Monoclinic In3Ga3AsP4Sb from first principles

In3Ga3AsP4Sb was modelled from In3Ga3As5Sb (Pm; itself made from InGaAs2 by substitution) by replacing 80% of the As by P in an ordered pattern.

VASP relaxed the cell in PBE, with PBE PAW potentials (P, Ga_d, As, In_d, Sb), a 450 eV cutoff, Gaussian smearing of 0.02 eV. A copy was also relaxed with the machine-learned potential PET-OMat-S.

Computing times, on virtual CPUs of a shared server
Method | k-points | One run
PBE (VASP) | 3×6×3 | 4.3 min on 1 CPU
HSE03 (VASP) | 2×3×1 | 6.5 min on 1 CPU
PET-OMat-S | n/a | under 1 s on 1 CPU
One run is the wall time to compute the 12-atom cell from scratch, at fixed geometry with those k-points, plus any analysis of its bands, orbitals and charges, which differs between methods.

The formation energy's elemental references include orthorhombic P.

The crystal is monoclinic (Pm). Its primitive cell in extended XYZ format, in Å:
12
Lattice="-0.0697 0 -7.2294 0 4.1658 0 10.1747 0 0.0171" pbc="T T T"
Ga 1.832 2.083 -1.064
Ga 5.042 2.083 -3.568
Ga 8.406 2.083 -6.03
As 4.253 0 -4.728
P 0.698 2.083 -6.134
P 7.644 0 -7.104
P 4.256 2.083 -1.246
P 7.468 2.083 -3.719
In 1.625 0 -4.969
In 5.159 0 -0.002
In 8.276 0 -2.403
Sb 0.884 0 -2.315

Property | PBE | PET-OMat-S
Formation energy (eV/atom) | −0.231 | −0.232
Volume per atom (Å³) | 25.53 | 25.54
Bulk modulus (GPa) | n/a | 58

It has no band gap in PBE. The tight-binding model GFN1-xTB has no result, as it failed a test of convergence.

At 0 K, PET-OMat-S finds no imaginary vibration in a supercell of 24 atoms. Its PBE energy of mixing from In3Ga3As5Sb and In3Ga3P5Sb in the Pm structure is +3 meV/atom.